Crystal record: TiWMo2S8 (P3m1)

TiWMo2S8 was built from NbWMo2S8 (P3m1; itself made from MoS2 by substitution) by replacing Nb by Ti.

PBE+D3(BJ): plane-wave DFT (VASP), gave the structure

Computing times, on virtual CPUs of a shared server
Method | k-points | One run
PBE+D3(BJ) (VASP) | 11×11×1 | 2.8 min on 2 CPUs
One run is the wall time to compute the 12-atom cell from scratch, at fixed geometry with those k-points, plus any analysis of its bands, orbitals and charges, which differs between methods.

The density of states is a broadened average over interpolated bands, and can be 20% or more from the value at the Fermi level itself. The formation energy's elemental references include the S8 molecule.

The crystal is trigonal (P3m1). Its primitive cell in extended XYZ format, in Å:
12
Lattice="2.7561 0 -1.5912 -2.7561 0 -1.5912 0 23.9642 0" pbc="T T T"
S -0.919 16.523 -1.591
S 0.919 19.424 -1.591
S -0.919 13.397 -1.591
S 0.919 22.53 -1.591
S -0.919 4.567 -1.591
S 0.919 7.442 -1.591
S -0.919 1.462 -1.591
S 0.919 10.513 -1.591
Ti -0.919 8.977 -1.591
Mo -0.919 20.977 -1.591
Mo 0.919 3.014 -1.591
W 0.919 14.96 -1.591

Property | PBE+D3(BJ)
Formation energy (eV/atom) | −1.046
Volume per atom (Å³) | 17.52
Density of states within 0.4 eV of E_F (states/eV per atom) | 0.13

It has no band gap in PBE+D3(BJ), and the states at the Fermi level are mainly Ti d and S p.